Relaxed structures: HfSiO4

Films of HfSiO4 with (110) faces were cut to different thicknesses. Each has the bulk's composition, and bare surfaces. The in-plane lattice was held at the bulk's, and all atoms relaxed.

HfSiO4 (I41/amd), relaxed in PBE (GPAW):
{"group": "I4_1/amd", "origin": 2, "cell": {"a": 6.659, "c": 6.026}, "sites": [["Hf", "4b", 0, 0.25, 0.375], ["O", "16h", 0, 0.0657, 0.6927], ["Si", "4a", 0, 0.25, 0.875]]}

The (110) surface of HfSiO4 (I41/amd), 4.7 Å film, relaxed in PBE (GPAW):
12
Lattice="5.5901 -0.0065 0 -2.3371 5.0781 0 0 0 17.0705" pbc="T T F"
O 4.233 1.077 6.395
O -0.98 3.995 6.395
Si -1.169 2.539 7.163
Hf 2.795 -0.003 7.479
O 3.037 2.198 8.128
O 0.216 2.873 8.128
O 1.385 0.334 8.943
O 1.868 4.737 8.943
Hf 1.626 2.536 9.592
Si 0 0 9.908
O 0.189 1.456 10.676
O 3.064 3.616 10.676

The (110) surface of HfSiO4 (I41/amd), 7.0 Å film, relaxed in PBE (GPAW):
18
Lattice="5.5901 -0.0065 0 -2.3371 5.0781 0 0 0 19.4114" pbc="T T F"
O 4.218 1.083 6.401
O -0.965 3.989 6.401
Si -1.169 2.539 7.198
Hf 2.795 -0.003 7.459
O 3.06 2.205 8.173
O 0.193 2.867 8.173
O 1.334 0.445 8.852
O 1.919 4.627 8.852
Si 0 0 9.706
Hf 1.626 2.536 9.706
O -0.152 1.398 10.559
O 3.405 3.673 10.559
O 2.525 1.371 11.239
O 0.728 3.7 11.239
Hf -1.169 2.539 11.953
Si 2.795 -0.003 12.213
O 4.028 0.786 13.011
O -0.775 4.285 13.011

The (110) surface of HfSiO4 (I41/amd), 9.4 Å film, relaxed in PBE (GPAW):
24
Lattice="5.5901 -0.0065 0 -2.3371 5.0781 0 0 0 21.7522" pbc="T T F"
O 4.22 1.079 6.395
O -0.967 3.992 6.395
Si -1.169 2.539 7.186
Hf 2.795 -0.003 7.455
O 3.055 2.209 8.155
O 0.198 2.862 8.155
O 1.338 0.445 8.857
O 1.915 4.626 8.857
Si 0 0 9.723
Hf 1.626 2.536 9.683
O -0.132 1.386 10.587
O 3.385 3.685 10.587
O 2.663 1.383 11.165
O 0.59 3.688 11.165
Si 2.795 -0.003 12.029
Hf -1.169 2.539 12.07
O 4.133 0.442 12.896
O -0.88 4.629 12.896
O 0.26 2.213 13.597
O 2.993 2.859 13.597
Hf 0 0 14.297
Si 1.626 2.536 14.566
O 1.424 1.082 15.357
O 1.828 3.989 15.357
